Relaxed structures: Cu2CdSiS4

In Cu2CdSiS4, one Cu atom in 8 was replaced by Zn or Pb. All runs used one cell of 32 atoms, in which the atoms and the lattice relaxed.

Cu2CdSiS4 (Pmn21), relaxed in r2SCAN+rVV10:
{"group": "Pmn2_1", "cell": {"a": 7.581, "b": 6.406, "c": 6.219}, "sites": [["Cd", "2a", 0, 0.3464, 0.4972], ["Cu", "4b", 0.2483, 0.1757, 0.0003], ["S", "2a", 0, 0.3579, 0.904], ["S", "2a", 0, 0.7091, 0.3364], ["S", "4b", 0.2242, 0.8411, 0.8648], ["Si", "2a", 0, 0.6809, 0.9934]]}

Zn substituting for Cu in Cu2CdSiS4 (Pmn21), 1 in 8, relaxed in r2SCAN:
32
Lattice="-0.0126 6.3869 6.2211 0.01 -6.3925 6.2269 7.8187 -0.0158 6.2223" pbc="T T T"
Cu 1.959 1.158 3.125
S 2.163 -1.041 3.911
Cu 5.888 -1.145 6.226
Cd 3.973 2.201 6.247
Si 0.028 -4.403 6.252
Zn 1.939 -1.121 6.253
S -0.008 4.105 6.785
S 1.749 -5.367 7.068
S 6.107 1.017 7.061
S 1.746 1.078 7.066
S 3.934 -1.884 7.22
Cu 5.844 1.132 9.34
Cd 7.753 -2.203 9.356
Si 3.889 -2.036 9.397
Cu 1.973 1.13 9.362
Si 3.923 4.347 9.371
S 3.914 -4.12 9.903
S 3.91 2.269 9.899
S 2.168 -1.036 10.166
S 5.612 -1.033 10.169
S 5.616 5.369 10.172
S 0.01 1.823 10.337
S 7.81 1.794 10.334
Cu 1.94 -1.146 12.46
Cu 5.858 -1.144 12.454
Si 7.794 2.012 12.465
Cd 3.939 2.074 12.464
S 7.79 -2.313 13.044
S 6.111 1.002 13.3
S 3.901 -1.826 13.461
Cu 5.852 1.144 15.58
Cd 7.793 -2.195 15.661

Zn substituting for Cu in Cu2CdSiS4 (Pmn21), 1 in 8, relaxed in PBEsol:
32
Lattice="-0.0126 6.349 6.1795 0.01 -6.3546 6.1854 7.7295 -0.0159 6.1808" pbc="T T T"
Cu 1.94 1.145 3.105
S 2.115 -1.022 3.879
Si 0.025 -4.379 6.215
Zn 1.912 -1.11 6.207
Cu 5.82 -1.133 6.181
Cd 3.926 2.205 6.198
S 1.752 -5.348 7.03
S 6.01 0.995 7.023
S 1.748 1.072 7.032
S 3.898 -1.872 7.16
Cd 7.665 -2.215 9.291
Si 3.847 -2.027 9.342
Cu 1.952 1.117 9.299
Cu 5.777 1.118 9.278
Si 3.88 4.317 9.309
S 3.872 -4.119 9.844
S 3.866 2.231 9.838
S 2.123 -1.016 10.112
S 5.575 -1.014 10.11
S 5.577 5.349 10.109
S 7.722 1.78 10.247
S 0.008 1.802 10.251
Cu 1.915 -1.133 12.379
Cu 5.795 -1.132 12.37
Si 7.704 2.008 12.386
Cd 3.892 2.088 12.373
S 7.719 4.092 12.929
S 7.687 -2.284 12.968
S 6.017 0.985 13.218
S 3.857 -1.81 13.35
Cd 7.71 -2.199 15.547
Cu 5.783 1.13 15.472

Pb substituting for Cu in Cu2CdSiS4 (Pmn21), 1 in 8, relaxed in r2SCAN:
32
Lattice="-0.0287 6.6241 6.4045 -0.0222 -6.5907 6.3695 7.5486 0.0134 6.3547" pbc="T T T"
Cu 1.961 1.183 3.128
S 2.014 -1.146 3.431
S 0.062 1.872 4.331
Pb 1.35 -0.868 6.09
Cu 5.491 -1.182 6.281
Cd 3.9 2.326 6.396
Si -0.022 2.218 6.467
S 1.728 -5.565 7.194
S 5.817 0.88 7.263
S 3.713 -1.964 7.524
S 1.715 1.54 7.516
Cd 7.38 -2.47 9.362
Si 3.82 4.491 9.429
Cu 5.698 1.082 9.583
Si 3.811 -2.097 9.665
Cu 1.94 1.225 9.805
Cd -0.015 -2.306 9.871
S 3.766 -4.199 10.228
S 3.874 2.445 10.163
S 5.386 5.622 10.385
S 5.549 -1.067 10.46
S 2.113 -1.004 10.457
S -0.041 1.944 10.752
Cu 5.858 -1.006 12.734
Cd 3.749 2.407 12.742
Cu 1.877 -1.127 12.766
Si 7.478 -4.627 12.865
S 7.433 4.335 13.218
S 5.842 1.156 13.648
S 7.221 -2.688 13.693
S 3.866 -1.895 13.656
Cu 5.626 1.236 15.944

Pb substituting for Cu in Cu2CdSiS4 (Pmn21), 1 in 8, relaxed in PBEsol:
32
Lattice="-0.0343 6.5558 6.3514 -0.0278 -6.5197 6.3135 7.4872 0.0148 6.2935" pbc="T T T"
Cu 1.941 1.163 3.111
S 1.994 -1.134 3.393
S 0.064 1.842 4.269
Pb 1.318 -0.829 6.024
Cu 5.432 -1.17 6.225
Cd 3.866 2.298 6.325
Si -0.026 2.197 6.414
S 1.727 -5.507 7.143
S 5.757 0.867 7.208
S 3.64 -1.915 7.415
S 1.716 1.537 7.477
Cd 7.317 -2.452 9.277
Si 3.8 4.431 9.347
Cu 5.66 1.076 9.493
Si 3.779 -2.074 9.574
Cu 1.93 1.208 9.73
Cd -0.012 -2.278 9.785
S 3.737 -4.188 10.127
S 3.852 2.381 10.085
S 5.362 5.577 10.303
S 2.08 -0.981 10.388
S 5.524 -1.037 10.372
S -0.041 1.909 10.636
Cu 5.766 -1 12.623
Cd 3.719 2.391 12.634
Si 7.412 -4.566 12.745
Cu 1.828 -1.108 12.668
S 7.356 4.321 13.104
S 3.809 -1.868 13.51
S 5.776 1.124 13.532
S 7.135 -2.622 13.573
Cu 5.578 1.225 15.8

Pb substituting for Cu in Cu2CdSiS4 (Pmn21), 1 in 8, relaxed in r2SCAN+rVV10:
32
Lattice="-0.0319 6.5853 6.388 -0.0219 -6.5517 6.3527 7.5046 0.0114 6.3362" pbc="T T T"
Cu 1.949 1.168 3.12
S 1.987 -1.15 3.405
S 0.065 1.859 4.316
Pb 1.339 -0.86 6.059
Cu 5.439 -1.183 6.254
Si -0.022 2.206 6.449
Cd 3.883 2.303 6.377
S 1.735 -5.531 7.178
S 5.786 0.863 7.251
S 3.669 -1.938 7.507
S 1.709 1.531 7.504
Cd 7.316 -2.474 9.324
Si 3.794 4.461 9.396
Si 3.784 -2.085 9.646
Cu 5.671 1.072 9.553
Cu 1.932 1.213 9.777
Cd -0.021 -2.284 9.853
S 3.859 2.423 10.134
S 3.743 -4.183 10.204
S 5.521 -1.061 10.442
S 2.093 -0.992 10.441
S 5.349 5.598 10.356
S -0.038 1.928 10.73
Cu 1.859 -1.122 12.737
Cu 5.833 -1.001 12.705
Cd 3.729 2.409 12.7
Si 7.441 -4.602 12.836
S 7.379 4.318 13.175
S 3.845 -1.884 13.61
S 5.8 1.148 13.613
S 7.183 -2.668 13.67
Cu 5.597 1.238 15.897
